Relaxed structures: Fe4Co5

In Fe4Co5, one Fe atom in 12 was replaced by Al, Mn or Ru. All runs used one cell of 27 atoms, in which the atoms and the lattice relaxed.

Al substituting for Fe in Fe4Co5 (I4/mmm), 1 in 12, spin-polarized, relaxed in r2SCAN:
{"group": "Fmm2", "cell": {"a": 8.498, "b": 12.027, "c": 12.033}, "sites": [["Al", "4a", 0, 0, 0.9967], ["Co", "4a", 0, 0, 0.3342], ["Co", "8c", 0, 0.1656, 0.1657], ["Co", "8c", 0, 0.1662, 0.5005], ["Co", "8d", 0.169, 0, 0.8312], ["Co", "16e", 0.1663, 0.1666, 0.6672], ["Co", "16e", 0.1693, 0.1688, 0.9996], ["Fe", "4a", 0, 0, 0.6679], ["Fe", "8c", 0, 0.1644, 0.8343], ["Fe", "8d", 0.1684, 0, 0.1702], ["Fe", "8d", 0.1686, 0, 0.4987], ["Fe", "16e", 0.1659, 0.1655, 0.3332]]}

Al substituting for Fe in Fe4Co5 (I4/mmm), 1 in 12, spin-polarized, relaxed in PBEsol:
{"group": "Fmm2", "cell": {"a": 8.382, "b": 11.851, "c": 11.865}, "sites": [["Al", "4a", 0, 0, 0.997], ["Co", "4a", 0, 0, 0.3343], ["Co", "8c", 0, 0.1648, 0.1678], ["Co", "8c", 0, 0.1648, 0.4995], ["Co", "8d", 0.1691, 0, 0.8305], ["Co", "16e", 0.1659, 0.1662, 0.6681], ["Co", "16e", 0.1686, 0.1678, 0.9995], ["Fe", "4a", 0, 0, 0.6652], ["Fe", "8c", 0, 0.1663, 0.8343], ["Fe", "8d", 0.1679, 0, 0.1679], ["Fe", "8d", 0.1684, 0, 0.4999], ["Fe", "16e", 0.1661, 0.1671, 0.3333]]}

Mn substituting for Fe in Fe4Co5 (I4/mmm), 1 in 12, spin-polarized, relaxed in r2SCAN:
{"group": "Fmm2", "cell": {"a": 8.501, "b": 12.038, "c": 12.057}, "sites": [["Co", "4a", 0, 0, 0.3339], ["Co", "8c", 0, 0.1662, 0.1661], ["Co", "8c", 0, 0.1667, 0.5002], ["Co", "8d", 0.1683, 0, 0.8316], ["Co", "16e", 0.1665, 0.1668, 0.6668], ["Co", "16e", 0.1683, 0.1681, 0.0002], ["Fe", "4a", 0, 0, 0.6683], ["Fe", "8c", 0, 0.1648, 0.8337], ["Fe", "8d", 0.1675, 0, 0.4983], ["Fe", "8d", 0.1678, 0, 0.17], ["Fe", "16e", 0.1665, 0.1651, 0.3333], ["Mn", "4a", 0, 0, 0.9968]]}

Mn substituting for Fe in Fe4Co5 (I4/mmm), 1 in 12, spin-polarized, relaxed in PBEsol:
{"group": "Fmm2", "cell": {"a": 8.386, "b": 11.864, "c": 11.878}, "sites": [["Co", "4a", 0, 0, 0.3338], ["Co", "8c", 0, 0.1652, 0.1672], ["Co", "8c", 0, 0.1657, 0.4993], ["Co", "8d", 0.1675, 0, 0.8323], ["Co", "16e", 0.1664, 0.1661, 0.6676], ["Co", "16e", 0.1674, 0.1665, 0.9994], ["Fe", "4a", 0, 0, 0.6665], ["Fe", "8c", 0, 0.1665, 0.8337], ["Fe", "8d", 0.1673, 0, 0.4999], ["Fe", "8d", 0.1674, 0, 0.1677], ["Fe", "16e", 0.1665, 0.1667, 0.3333], ["Mn", "4a", 0, 0, 0.9985]]}

Ru substituting for Fe in Fe4Co5 (I4/mmm), 1 in 12, spin-polarized, relaxed in r2SCAN:
{"group": "Fmm2", "cell": {"a": 8.513, "b": 12.083, "c": 12.073}, "sites": [["Co", "4a", 0, 0, 0.6666], ["Co", "8c", 0, 0.1664, 0.5003], ["Co", "8c", 0, 0.167, 0.833], ["Co", "8d", 0.1684, 0, 0.168], ["Co", "16e", 0.1663, 0.1668, 0.3332], ["Co", "16e", 0.1689, 0.1688, 0.0002], ["Fe", "4a", 0, 0, 0.3319], ["Fe", "8c", 0, 0.1652, 0.1672], ["Fe", "8d", 0.1655, 0, 0.5017], ["Fe", "8d", 0.1689, 0, 0.83], ["Fe", "16e", 0.1662, 0.1651, 0.6671], ["Ru", "4a", 0, 0, 0.9991]]}

Ru substituting for Fe in Fe4Co5 (I4/mmm), 1 in 12, spin-polarized, relaxed in PBEsol:
{"group": "Fmm2", "cell": {"a": 8.415, "b": 11.915, "c": 11.901}, "sites": [["Co", "4a", 0, 0, 0.6664], ["Co", "8c", 0, 0.1652, 0.5011], ["Co", "8c", 0, 0.1653, 0.8332], ["Co", "8d", 0.1687, 0, 0.1683], ["Co", "16e", 0.1658, 0.1662, 0.3323], ["Co", "16e", 0.1699, 0.169, 0.0015], ["Fe", "4a", 0, 0, 0.3336], ["Fe", "8c", 0, 0.1662, 0.1663], ["Fe", "8d", 0.1669, 0, 0.4999], ["Fe", "8d", 0.1702, 0, 0.8306], ["Fe", "16e", 0.1659, 0.1669, 0.6673], ["Ru", "4a", 0, 0, 0.9968]]}
